Sc7InN8 (P2/m)

The starting structure is that of ScN (Fm-3m), with 1/8 of the Sc replaced by In in one ordered arrangement.

The geometry is from PBE (VASP, 520 eV cutoff) under symmetry constraints. Single-point runs followed with the hybrid r2SCANh (VASP) and mBJ (VASP). Values from the machine-learned potential PET-OMat-S+D3(BJ) follow a separate relaxation.

Computing times, on virtual CPUs of a shared server
Method | k-points | One run
PBE (VASP) | 4×7×2 | 5.2 min on 1 CPU
mBJ (VASP) | 4×7×2 | 29 min on 2 CPUs
r2SCANh (VASP) | 3×4×1 | 5 min on 6 CPUs
PET-OMat-S+D3(BJ) | n/a | under 1 s on 1 CPU
One run is the wall time to compute the 16-atom cell from scratch, at fixed geometry with those k-points, plus any analysis of its bands, orbitals and charges, which differs between methods.

Band gap (eV): PBE gives 0.40, r2SCANh gives 1.43, mBJ gives 1.37
Formation energy (eV/atom): PBE gives −1.619, PET-OMat-S+D3(BJ) gives −1.842
Volume per atom (Å³): PBE gives 11.72, PET-OMat-S+D3(BJ) gives 11.41
Bulk modulus (GPa): PET-OMat-S+D3(BJ) gives 201
Harmonic-mean hole mass (m_e): PBE gives 0.43, mBJ gives 0.57

In PBE the gap is direct; the valence edge is mainly N p; the conduction edge is mainly Sc d.

At 0 K, PET-OMat-S+D3(BJ) finds no imaginary vibration in a supercell of 32 atoms.

Monoclinic, P2/m (No. 10), with a = 5.564 Å, b = 3.216 Å, c = 10.638 Å, β = 99.8°
N 2m (0.373, 0, 0.1248), 2n (0.629, 1/2, 0.3690), 2m (0.113, 0, 0.3716), 2n (0.874, 1/2, 0.1235)
Sc 1a (0, 0, 0), 2n (0.248, 1/2, 0.2485), 1e (1/2, 1/2, 0), 2m (0.749, 0, 0.2488), 1f (0, 1/2, 1/2)
In 1g (1/2, 0, 1/2)

Sc has 6 N at 2.22 to 2.29 Å; In has 6 N at 2.32 to 2.34 Å.